Relaxed structures: ZnCd3O4

Biaxial strain was applied to ZnCd3O4 in the (001) plane. Positive strain is tensile. The atoms and the rest of the lattice relaxed, so that the only stress is the imposed one.

ZnCd3O4 (P-43m), -1% biaxial strain in the (001) plane, relaxed in PBE (GPAW):
{"group": "P-42m", "cell": {"a": 4.944, "c": 5.075}, "sites": [["Cd", "1a", 0, 0, 0], ["Cd", "2f", 0, 0.5, 0.5], ["O", "4n", 0.2677, 0.2677, 0.7671], ["Zn", "1d", 0.5, 0.5, 0]]}

ZnCd3O4 (P-43m), -0.5% biaxial strain in the (001) plane, relaxed in PBE (GPAW):
{"group": "P-42m", "cell": {"a": 4.969, "c": 5.035}, "sites": [["Cd", "1a", 0, 0, 0], ["Cd", "2f", 0, 0.5, 0.5], ["O", "4n", 0.2675, 0.2675, 0.7673], ["Zn", "1d", 0.5, 0.5, 0]]}

ZnCd3O4 (P-43m), +0.5% biaxial strain in the (001) plane, relaxed in PBE (GPAW):
{"group": "P-42m", "cell": {"a": 5.019, "c": 4.952}, "sites": [["Cd", "1a", 0, 0, 0], ["Cd", "2f", 0, 0.5, 0.5], ["O", "4n", 0.2673, 0.2673, 0.7676], ["Zn", "1d", 0.5, 0.5, 0]]}

ZnCd3O4 (P-43m), +1% biaxial strain in the (001) plane, relaxed in PBE (GPAW):
{"group": "P-42m", "cell": {"a": 5.044, "c": 4.91}, "sites": [["Cd", "1a", 0, 0, 0], ["Cd", "2f", 0, 0.5, 0.5], ["O", "4n", 0.2672, 0.2672, 0.7678], ["Zn", "1d", 0.5, 0.5, 0]]}

ZnCd3O4 (P-43m), +1% biaxial strain in the (001) plane, other dimensions held, relaxed in PBE (GPAW):
{"group": "P-42m", "cell": {"a": 5.044, "c": 4.994}, "sites": [["Cd", "1a", 0, 0, 0], ["Cd", "2f", 0, 0.5, 0.5], ["O", "4n", 0.2672, 0.2672, 0.7675], ["Zn", "1d", 0.5, 0.5, 0]]}
